Relaxed structures: Cu3SbSe4

In Cu3SbSe4, one Se atom in 16 was replaced by S, Br or I. All runs used one cell of 32 atoms, in which the atoms and the lattice relaxed.

Cu3SbSe4 (I-42m), relaxed in PBE:
{"group": "I-42m", "cell": {"a": 5.727, "c": 11.418}, "sites": [["Cu", "2b", 0, 0, 0.5], ["Cu", "4d", 0, 0.5, 0.25], ["Sb", "2a", 0, 0, 0], ["Se", "8i", 0.2316, 0.2316, 0.3655]]}

S substituting for Se in Cu3SbSe4 (I-42m), 1 in 16, relaxed in PBE:
32
Lattice="5.7101 5.7101 0.001 -5.7075 5.7075 0 0.0023 5.7098 11.38" pbc="T T T"
Sb 0 5.708 0.005
Se 1.547 4.156 1.504
Se 4.194 7.24 1.517
Se -1.552 7.255 1.504
Se 1.532 9.902 1.517
Cu 0.011 2.854 2.843
Cu -2.853 5.719 2.843
Cu 2.86 5.702 2.824
Cu -0.006 8.567 2.824
Se 1.327 7.034 4.139
Se -1.309 4.398 4.154
Se -4.381 7.034 4.185
Se -1.318 10.097 4.161
Cu 0.011 5.718 5.69
Sb -2.841 8.574 5.715
Sb 2.862 8.569 5.685
Cu -0.002 11.413 5.715
Se -1.3 7.033 7.242
Se -4.382 10.115 7.242
Se 1.322 10.069 7.235
Se -1.346 12.737 7.235
Cu 2.861 11.412 8.531
Cu -0.003 14.276 8.531
Cu 0.08 8.496 8.622
Cu -2.919 11.495 8.622
Se -1.514 9.901 9.836
Se 1.535 12.95 9.847
S 1.523 7.23 9.861
Se 4.171 9.879 9.856
Sb 0.034 5.741 11.329
Cu 2.776 8.484 11.29
Cu -2.84 8.575 11.371

Br substituting for Se in Cu3SbSe4 (I-42m), 1 in 16, relaxed in PBE:
32
Lattice="5.7502 5.7502 -0.1098 -5.7026 5.7026 0 -0.0851 5.6176 11.458" pbc="T T T"
Cu 2.868 8.571 -0.055
Sb 0.007 5.71 -0.049
Cu -2.722 8.683 0.049
Sb -5.565 5.84 0.089
Se 1.439 4.1 1.504
Se -1.603 7.142 1.504
Se 4.091 7.121 1.498
Se 1.418 9.794 1.498
Cu -0.121 2.774 2.837
Cu -2.929 5.582 2.837
Cu 2.753 5.619 2.846
Cu -0.084 8.456 2.846
Se -4.387 7.018 4.116
Se -1.346 10.059 4.129
Se -1.394 4.309 4.224
Se 1.255 6.957 4.193
Cu 0.043 11.448 5.531
Sb -2.876 8.53 5.712
Sb 2.83 8.532 5.663
Cu -0.052 5.65 5.751
Se 1.337 10.189 7.125
Se -1.216 12.742 7.125
Se -1.386 6.98 7.282
Se -4.425 10.019 7.282
Cu -0.137 8.723 8.349
Cu -2.683 11.268 8.349
Cu 2.882 11.398 8.582
Cu -0.007 14.287 8.582
Br 1.785 7.487 9.492
Se -1.62 9.786 9.924
Se 1.474 12.88 9.857
Se 4.236 9.939 9.985

I substituting for Se in Cu3SbSe4 (I-42m), 1 in 16, relaxed in PBE:
32
Lattice="5.7558 5.7558 -0.0972 -5.7372 5.7372 0 -0.0869 5.6503 11.5164" pbc="T T T"
Sb -0.001 5.736 -0.044
Cu 2.846 8.583 -0.041
Cu -2.707 8.767 0.115
Sb -5.643 5.831 0.169
Se 1.438 4.141 1.534
Se -1.596 7.175 1.534
Se 4.057 7.166 1.542
Se 1.428 9.794 1.542
Cu -0.131 2.8 2.851
Cu -2.937 5.606 2.851
Cu 2.746 5.648 2.9
Cu -0.089 8.483 2.9
Se -4.424 7.05 4.09
Se 1.256 6.993 4.247
Se -1.375 10.099 4.153
Se -1.404 4.333 4.255
Cu 0.027 11.502 5.535
Sb -2.921 8.553 5.705
Sb 2.831 8.568 5.718
Cu -0.063 5.674 5.795
Se 1.315 10.266 7.148
Se -1.209 12.789 7.148
Se -1.422 7.033 7.289
Se -4.441 10.052 7.289
Cu -0.212 8.821 8.339
Cu -2.653 11.263 8.339
Cu 2.868 11.451 8.629
Cu -0.024 14.342 8.629
I 1.725 7.462 9.579
Se 1.46 12.935 9.914
Se -1.644 9.83 9.993
Se 4.245 9.983 10.028
